Crystal record: BaB2C6 (Amm2)

BaB2C6 was derived from CsB2C6 (Amm2; itself made from CsC8 by substitution) by replacing Cs by Ba.

VASP relaxed the cell in PBE, with PBE PAW potentials (B, C, Ba_sv), a 520 eV cutoff, Gaussian smearing of 0.1 eV. That geometry also served for r2SCAN (GPAW). A copy was also relaxed with the machine-learned potential PET-OMat-S.

Computing times, on virtual CPUs of a shared server
Method | k-points | One run
PBE (VASP) | 5×7×7 | not given
r2SCAN (GPAW) | 5×7×7 | 5.2 min on 8 CPUs
PET-OMat-S | n/a | under 1 s on 1 CPU
One run is the wall time to compute the 9-atom cell from scratch, at fixed geometry with those k-points, plus any analysis of its bands, orbitals and charges, which differs between methods.

The formation energy's elemental references include diamond-cubic C. In PBE, the valence edge lies off the points of symmetry and was only roughly located, which at times puts the hole mass 10% or more off.

The crystal is orthorhombic (Amm2). Its primitive cell in extended XYZ format, in Å:
9
Lattice="0 5.2359 0 2.5941 0 -4.5206 -2.5941 0 -4.5206" pbc="T T T"
B 1.289 0 -3.73
B -1.289 0 -3.73
C 0 0 -1.514
C 1.293 0 -5.295
C -1.293 0 -5.295
C 0 0 -7.472
C 0 0 -2.949
C 0 0 -6.027
Ba 0 2.618 -0.153

At 0 K, PET-OMat-S finds it unstable, with imaginary vibration at the zone centre (down to 52i cm⁻¹).

Band gap (eV): PBE gives 0.36, r2SCAN gives 0.41
Formation energy (eV/atom): PBE gives −0.242, PET-OMat-S gives −0.217
Volume per atom (Å³): PBE gives 13.64, PET-OMat-S gives 13.72
Harmonic-mean electron mass (m_e): r2SCAN gives 0.621
Harmonic-mean hole mass (m_e): PBE gives 0.28, r2SCAN gives 0.28

In PBE the gap is indirect; the valence edge is mainly C p; the conduction edge is mainly Ba d and Ba s.